Crystal record: Ir4SeS3F4 (R3m)

This crystal was built from IrSF (R3m) by replacing 25% of the S by Se in an ordered pattern.

How was it computed?
VASP relaxed the cell in HSE06+D3, with PBE PAW potentials (F, S, Se, Ir), a 520 eV cutoff, Gaussian smearing of 0.02 eV, 25% exact exchange screened at 0.2 1/Å, and energies, forces and stresses corrected to twice the k-points along each axis by r2SCAN's change. That geometry also served for the hybrid DD-r2SCANH+SOC (our DFT code). A copy was also relaxed with r2SCAN+D3(BJ) (our DFT code).

Computing times, on virtual CPUs of a shared AMD EPYC server
Method | k-points | One run
HSE06+D3 (VASP) | 2×2×2 | not given
r2SCAN+D3(BJ) (our DFT code) | 5×5×5 | 69 s on 1 CPU
DD-r2SCANH+SOC (our DFT code) | 3×3×3 | 2.7 min on 6 CPUs
One run is the wall time to compute the 12-atom cell from scratch, at fixed geometry with those k-points, plus any analysis of its bands, orbitals and charges, which differs between methods. One run of DD-r2SCANH+SOC (our DFT code) leaves out the run for its permittivity. Semilocal runs correct the energies, forces and stresses of HSE06+D3 (VASP) for a coarse k-mesh, and a single run's time leaves them out.

The formation energy's elemental references include the S8 molecule. HSE06+D3 (VASP): In tests on layered crystals, this functional mostly had a layer's own lattice within 1%, but put the layers 2 to 3% too far apart. DD-r2SCANH is a dielectric-dependent global hybrid on r2SCAN, whose share of exact exchange is 1/ε∞. By the cell's electronic permittivity in r2SCAN, 1/ε∞ is 12.8%. The HSE06+D3 k-mesh is coarse, which can put its gap about 0.1 eV off.

What does the calculation predict?
Property | Method and value
Band gap (eV) | HSE06+D3 gives 2.49, r2SCAN+D3(BJ) gives 1.47, DD-r2SCANH+SOC gives 2.22
Formation energy (eV/atom) | r2SCAN+D3(BJ) gives −0.960
Volume per atom (Å³) | HSE06+D3 gives 16.40, r2SCAN+D3(BJ) gives 16.17
Harmonic-mean electron mass (m_e) | r2SCAN+D3(BJ) gives 1.635

In HSE06+D3 the gap is indirect; the valence edge is mainly Ir d.

What is known of its stability?
At 0 K, HSE06+D3 finds no imaginary vibration at the zone centre.

Where are the atoms?
data_Ir4SeS3F4
_symmetry_space_group_name_H-M 'R3m'
_symmetry_Int_Tables_number 160
_cell_length_a 6.729
_cell_length_b 6.729
_cell_length_c 15.057
_cell_angle_alpha 90
_cell_angle_beta 90
_cell_angle_gamma 120
loop_
_atom_site_label
_atom_site_fract_x
_atom_site_fract_y
_atom_site_fract_z
F1 0.1667 0.3334 0.0783
F2 0 0 0.7501
Se1 0 0 0.2496
S1 0.0013 0.5006 0.2604
Ir1 0.502 0.004 0.0026
Ir2 0 0 0.002